Orthorhombic Ca2Cu3O5 from first principles

The starting structure is a calculated one, made by putting other elements into a structure from the Materials Project or the Crystallography Open Database and relaxing it with the learned potential PET-OMat.

How was it computed?
Structure relaxed by r2SCAN in the program VASP. Relaxed separately: the machine-learned potential MACE-MPA-0.

Computing times, on virtual CPUs of a shared Intel Xeon server
Method | k-points | One run
r2SCAN (VASP) | 11×9×9 | not given
r2SCAN (GPAW) | 11×9×9 | 16 min on 8 CPUs
MS-PBEl (VASP) | 11×9×9 | not given
MACE-MPA-0 | n/a | under 1 s on 1 CPU
PBEsol+DMFT (w2dynamics) | 12×10×10 | not given
One run is the wall time to compute the 10-atom cell from scratch, at fixed geometry with those k-points, plus any analysis of its bands, orbitals and charges, which differs between methods. DMFT's k-points and times are for primitive cells, which can have fewer atoms, and one run covers its bands and all the iterations of its loop.

The density of states is a broadened average over interpolated bands, and can be 20% or more from the value at the Fermi level itself.

Where are the atoms?
The crystal is orthorhombic, Cmmm (No. 65), with a = 3.860 Å, b = 19.123 Å, c = 3.198 Å. Its sites are O 2d (0, 0, 1/2), 4j (0, 0.1998, 1/2), 4j (0, 0.3986, 1/2); Ca 4i (0, 0.0999, 0); Cu 2c (0, 1/2, 1/2), 4j (0, 0.3001, 1/2).

What does the calculation predict?
Property | Method and value
Formation energy (eV/atom) | r2SCAN gives −1.744
Volume per atom (Å³) | r2SCAN gives 11.80, MACE-MPA-0 gives 12.13
Bulk modulus (GPa) | MACE-MPA-0 gives 112
Density of states within 0.4 eV of E_F (states/eV per atom) | r2SCAN gives 0.25

It has no band gap in r2SCAN, and the states at the Fermi level are mainly Cu d and O p. Dynamical mean-field theory (PBEsol+DMFT in w2dynamics; U = 9.4 eV and J = 0.98 eV on Cu d; a static U of 8 eV on O p) describes the paramagnet at 600 K. Such results depend on U and J, and some true Mott insulators stay metals. The paramagnet is a Fermi liquid. It has a mass enhancement of 3.1 and no large unscreened d moment. These are doubtful, since the loop parted the Cu sites' d counts by 0.6 electrons, which may be an artefact of its fixed density.

What is known of its stability?
At 0 K, MACE-MPA-0 finds no imaginary vibration in a supercell of 80 atoms.